Crystal record: TiNiGe (P4/nmm)

TiNiGe was built from PdNiGe (P4/nmm) by replacing Pd by Ti.

How was it computed?
Structure relaxed by PBE in the program VASP. Relaxed separately: the machine-learned potential MACE-MPA-0.

Computing times, on virtual CPUs of a shared server
Method | k-points | One run
PBE (VASP) | 11×11×7 | 1.7 min on 1 CPU
TPSS (VASP) | 11×11×7 | 4.2 min on 2 CPUs
MACE-MPA-0 | n/a | under 1 s on 1 CPU
One run is the wall time to compute the 6-atom cell from scratch, at fixed geometry with those k-points, plus any analysis of its bands, orbitals and charges, which differs between methods.

The density of states is a broadened average over interpolated bands, and can be 20% or more from the value at the Fermi level itself. The properties listed below are for a state with no moment on Ni.

Where are the atoms?
The crystal is tetragonal (P4/nmm). Its primitive cell in extended XYZ format, in Å:
6
Lattice="3.6918 0 0 0 3.6918 0 0 0 6.2748" pbc="T T T"
Ni 1.846 1.846 0
Ni 0 0 0
Ge 1.846 0 1.608
Ge 0 1.846 4.667
Ti 1.846 0 4.232
Ti 0 1.846 2.043

What is known of its stability?
At 0 K, MACE-MPA-0 finds no imaginary vibration in a supercell of 48 atoms.

What does the calculation predict?
Formation energy (eV/atom): PBE gives −0.628, MACE-MPA-0 gives −0.613
Volume per atom (Å³): PBE gives 14.25, MACE-MPA-0 gives 14.16
Bulk modulus (GPa): MACE-MPA-0 gives 145
Density of states at E_F (states/eV per atom): PBE gives 0.50

It has no band gap in PBE, and the states at the Fermi level are mainly Ni d and Ti d.

What has been measured?
A sample of this composition has been made, with a cell that fits Pnma (quoted by Wu et al., 2019).